Relaxed structures: Ca2MgAg4Ga3

In Ca2MgAg4Ga3, every Ga atom was replaced by Al, Zn, Cd or In. Each began in the structure of Ca2MgAg4Ga3, and the atoms and the lattice relaxed within its symmetry.

Ca2MgAg4Ga3 (P-4m2), relaxed in r2SCAN+rVV10 (VASP):
{"group": "P-4m2", "cell": {"a": 4.328, "c": 11.118}, "sites": [["Ag", "1c", 0.5, 0.5, 0.5], ["Ag", "1d", 0, 0, 0.5], ["Ag", "2g", 0, 0.5, 0.8567], ["Ca", "2g", 0, 0.5, 0.2625], ["Ga", "1b", 0.5, 0.5, 0], ["Ga", "2g", 0, 0.5, 0.6308], ["Mg", "1a", 0, 0, 0]]}

Ca2MgAg4Ga3 (P-4m2), relaxed in HSEsol (our DFT code):
{"group": "P-4m2", "cell": {"a": 4.348, "c": 11.048}, "sites": [["Ag", "1c", 0.5, 0.5, 0.5], ["Ag", "1d", 0, 0, 0.5], ["Ag", "2g", 0, 0.5, 0.8561], ["Ca", "2g", 0, 0.5, 0.2641], ["Ga", "1b", 0.5, 0.5, 0], ["Ga", "2g", 0, 0.5, 0.6285], ["Mg", "1a", 0, 0, 0]]}

Ca2MgAg4Ga3 (P-4m2), relaxed in HSE06 (our DFT code):
{"group": "P-4m2", "cell": {"a": 4.407, "c": 11.178}, "sites": [["Ag", "1c", 0.5, 0.5, 0.5], ["Ag", "1d", 0, 0, 0.5], ["Ag", "2g", 0, 0.5, 0.8564], ["Ca", "2g", 0, 0.5, 0.2645], ["Ga", "1b", 0.5, 0.5, 0], ["Ga", "2g", 0, 0.5, 0.6285], ["Mg", "1a", 0, 0, 0]]}

Ca2MgAg4Ga3 (P-4m2), relaxed in LDA (SIESTA):
{"group": "P-4m2", "cell": {"a": 4.224, "c": 11.18}, "sites": [["Ag", "1c", 0.5, 0.5, 0.5], ["Ag", "1d", 0, 0, 0.5], ["Ag", "2g", 0, 0.5, 0.8553], ["Ca", "2g", 0, 0.5, 0.264], ["Ga", "1b", 0.5, 0.5, 0], ["Ga", "2g", 0, 0.5, 0.633], ["Mg", "1a", 0, 0, 0]]}

Ca2MgAg4Al3 (P-4m2), relaxed in PBEsol (our DFT code):
{"group": "P-4m2", "cell": {"a": 4.372, "c": 10.928}, "sites": [["Ag", "1c", 0.5, 0.5, 0.5], ["Ag", "1d", 0, 0, 0.5], ["Ag", "2g", 0, 0.5, 0.8569], ["Al", "1b", 0.5, 0.5, 0], ["Al", "2g", 0, 0.5, 0.6264], ["Ca", "2g", 0, 0.5, 0.2605], ["Mg", "1a", 0, 0, 0]]}

Ca2MgAg4Al3 (P-4m2), relaxed in HSE06 (our DFT code):
{"group": "P-4m2", "cell": {"a": 4.442, "c": 11.044}, "sites": [["Ag", "1c", 0.5, 0.5, 0.5], ["Ag", "1d", 0, 0, 0.5], ["Ag", "2g", 0, 0.5, 0.8564], ["Al", "1b", 0.5, 0.5, 0], ["Al", "2g", 0, 0.5, 0.6247], ["Ca", "2g", 0, 0.5, 0.2613], ["Mg", "1a", 0, 0, 0]]}

Ca2MgAg4Zn3 (P-4m2), relaxed in PBEsol (our DFT code):
{"group": "P-4m2", "cell": {"a": 4.132, "c": 11.816}, "sites": [["Ag", "1c", 0.5, 0.5, 0.5], ["Ag", "1d", 0, 0, 0.5], ["Ag", "2g", 0, 0.5, 0.8509], ["Ca", "2g", 0, 0.5, 0.2598], ["Mg", "1a", 0, 0, 0], ["Zn", "1b", 0.5, 0.5, 0], ["Zn", "2g", 0, 0.5, 0.636]]}

Ca2MgAg4Zn3 (P-4m2), relaxed in HSE06 (our DFT code):
{"group": "P-4m2", "cell": {"a": 4.234, "c": 12.016}, "sites": [["Ag", "1c", 0.5, 0.5, 0.5], ["Ag", "1d", 0, 0, 0.5], ["Ag", "2g", 0, 0.5, 0.8511], ["Ca", "2g", 0, 0.5, 0.2572], ["Mg", "1a", 0, 0, 0], ["Zn", "1b", 0.5, 0.5, 0], ["Zn", "2g", 0, 0.5, 0.6361]]}

Ca2MgAg4Cd3 (P-4m2), unstable to distortion according to a learned potential, relaxed in PBEsol (our DFT code) (doubtful: two programs disagree under PBEsol):
{"group": "P-4m2", "cell": {"a": 4.184, "c": 12.8}, "sites": [["Ag", "1c", 0.5, 0.5, 0.5], ["Ag", "1d", 0, 0, 0.5], ["Ag", "2g", 0, 0.5, 0.8538], ["Ca", "2g", 0, 0.5, 0.243], ["Cd", "1b", 0.5, 0.5, 0], ["Cd", "2g", 0, 0.5, 0.6428], ["Mg", "1a", 0, 0, 0]]}

Ca2MgAg4Cd3 (P-4m2), unstable to distortion according to a learned potential, relaxed in HSE06 (our DFT code):
{"group": "P-4m2", "cell": {"a": 4.331, "c": 12.801}, "sites": [["Ag", "1c", 0.5, 0.5, 0.5], ["Ag", "1d", 0, 0, 0.5], ["Ag", "2g", 0, 0.5, 0.8554], ["Ca", "2g", 0, 0.5, 0.2413], ["Cd", "1b", 0.5, 0.5, 0], ["Cd", "2g", 0, 0.5, 0.6423], ["Mg", "1a", 0, 0, 0]]}

Ca2MgAg4In3 (P-4m2), relaxed in PBEsol (our DFT code):
{"group": "P-4m2", "cell": {"a": 4.292, "c": 12.486}, "sites": [["Ag", "1c", 0.5, 0.5, 0.5], ["Ag", "1d", 0, 0, 0.5], ["Ag", "2g", 0, 0.5, 0.8558], ["Ca", "2g", 0, 0.5, 0.2498], ["In", "1b", 0.5, 0.5, 0], ["In", "2g", 0, 0.5, 0.6406], ["Mg", "1a", 0, 0, 0]]}

Ca2MgAg4In3 (P-4m2), relaxed in r2SCAN+rVV10 (VASP):
{"group": "P-4m2", "cell": {"a": 4.314, "c": 12.545}, "sites": [["Ag", "1c", 0.5, 0.5, 0.5], ["Ag", "1d", 0, 0, 0.5], ["Ag", "2g", 0, 0.5, 0.8566], ["Ca", "2g", 0, 0.5, 0.2489], ["In", "1b", 0.5, 0.5, 0], ["In", "2g", 0, 0.5, 0.6409], ["Mg", "1a", 0, 0, 0]]}

Ca2MgAg4In3 (P-4m2), relaxed in HSEsol (our DFT code):
{"group": "P-4m2", "cell": {"a": 4.305, "c": 12.541}, "sites": [["Ag", "1c", 0.5, 0.5, 0.5], ["Ag", "1d", 0, 0, 0.5], ["Ag", "2g", 0, 0.5, 0.8558], ["Ca", "2g", 0, 0.5, 0.2506], ["In", "1b", 0.5, 0.5, 0], ["In", "2g", 0, 0.5, 0.6407], ["Mg", "1a", 0, 0, 0]]}

Ca2MgAg4In3 (P-4m2), relaxed in HSE06 (our DFT code):
{"group": "P-4m2", "cell": {"a": 4.362, "c": 12.718}, "sites": [["Ag", "1c", 0.5, 0.5, 0.5], ["Ag", "1d", 0, 0, 0.5], ["Ag", "2g", 0, 0.5, 0.856], ["Ca", "2g", 0, 0.5, 0.2505], ["In", "1b", 0.5, 0.5, 0], ["In", "2g", 0, 0.5, 0.6411], ["Mg", "1a", 0, 0, 0]]}

Ca2MgAg4In3 (P-4m2), relaxed in LDA (SIESTA):
{"group": "P-4m2", "cell": {"a": 4.229, "c": 12.417}, "sites": [["Ag", "1c", 0.5, 0.5, 0.5], ["Ag", "1d", 0, 0, 0.5], ["Ag", "2g", 0, 0.5, 0.8556], ["Ca", "2g", 0, 0.5, 0.2506], ["In", "1b", 0.5, 0.5, 0], ["In", "2g", 0, 0.5, 0.6416], ["Mg", "1a", 0, 0, 0]]}

Ca2MgAg4Al3 (P-4m2), held on the lattice of Ca2MgAg4Ga3, relaxed in r2SCAN (our DFT code):
{"group": "P-4m2", "cell": {"a": 4.352, "c": 11.144}, "sites": [["Ag", "1c", 0.5, 0.5, 0.5], ["Ag", "1d", 0, 0, 0.5], ["Ag", "2g", 0, 0.5, 0.856], ["Al", "1b", 0.5, 0.5, 0], ["Al", "2g", 0, 0.5, 0.6278], ["Ca", "2g", 0, 0.5, 0.2593], ["Mg", "1a", 0, 0, 0]]}

Ca2MgAg4Al3 (P-4m2), held on the lattice of Ca2MgAg4Ga3, relaxed in PBEsol (our DFT code):
{"group": "P-4m2", "cell": {"a": 4.313, "c": 11.089}, "sites": [["Ag", "1c", 0.5, 0.5, 0.5], ["Ag", "1d", 0, 0, 0.5], ["Ag", "2g", 0, 0.5, 0.8556], ["Al", "1b", 0.5, 0.5, 0], ["Al", "2g", 0, 0.5, 0.6283], ["Ca", "2g", 0, 0.5, 0.2592], ["Mg", "1a", 0, 0, 0]]}

Ca2MgAg4Al3 (P-4m2), held on the lattice of Ca2MgAg4Ga3, relaxed in HSE06 (our DFT code):
{"group": "P-4m2", "cell": {"a": 4.407, "c": 11.177}, "sites": [["Ag", "1c", 0.5, 0.5, 0.5], ["Ag", "1d", 0, 0, 0.5], ["Ag", "2g", 0, 0.5, 0.8553], ["Al", "1b", 0.5, 0.5, 0], ["Al", "2g", 0, 0.5, 0.6257], ["Ca", "2g", 0, 0.5, 0.2611], ["Mg", "1a", 0, 0, 0]]}
